Monoclinic Co2Ni from first principles

The starting structure is that of Co (P6_3/mmc), with 1/3 of the Co replaced by Ni in one ordered arrangement.

The geometry is from r2SCAN (VASP, 450 eV cutoff) under symmetry constraints. Single-point runs followed with LDA (Quantum ESPRESSO). Values from PBEsol (VASP) and the machine-learned potential PET-OMat-S follow a separate relaxation.

Computing times, on virtual CPUs of a shared AMD EPYC server
Method | k-points | One run
r2SCAN (VASP) | 16×16×7 | not given
PBEsol (VASP) | 16×16×7 | not given
LDA (Quantum ESPRESSO) | 16×16×7 | 8.4 min on 16 CPUs
PET-OMat-S | n/a | under 1 s on 1 CPU
One run is the wall time to compute the 6-atom cell from scratch, at fixed geometry with those k-points, plus any analysis of its bands, orbitals and charges, which differs between methods.

r2SCAN tends to overstate a metal's moments. The density of states is a broadened average over interpolated bands, and can be 20% or more from the value at the Fermi level itself. The spins were started parallel, and another order may lie lower. The k-mesh alone can make changes of about 3% in the density of states, so its trend here is hardly resolved.

Monoclinic, Cm (No. 8), with a = 9.105 Å, b = 2.457 Å, c = 5.884 Å, β = 104.9°
Co 2a (0.804, 0, 0.861), 2a (0.472, 0, 0.193), 2a (0.528, 0, 0.807), 2a (0.139, 0, 0.527)
Ni 2a (0.195, 0, 0.139), 2a (0.861, 0, 0.474)

Property | r2SCAN | PBEsol | PET-OMat-S | LDA
Formation energy (eV/atom) | −0.017 | −0.003 | −0.006 | n/a
Spin moment per atom (μB) | 1.44 | 1.29 | n/a | 1.32
Volume per atom (Å³) | 10.60 | 10.35 | 10.78 | n/a
Bulk modulus (GPa) | n/a | n/a | 174 | n/a
Density of states at E_F (states/eV per atom) | 0.82 | 0.94 | n/a | 0.96

It has no band gap in r2SCAN, and the states at the Fermi level are mainly Co d and Ni d.

A sample of this composition has been made, with a cell that fits Fm-3m (Nesterov et al., 2022).

At 0 K, PET-OMat-S finds no imaginary vibration in a supercell of 48 atoms.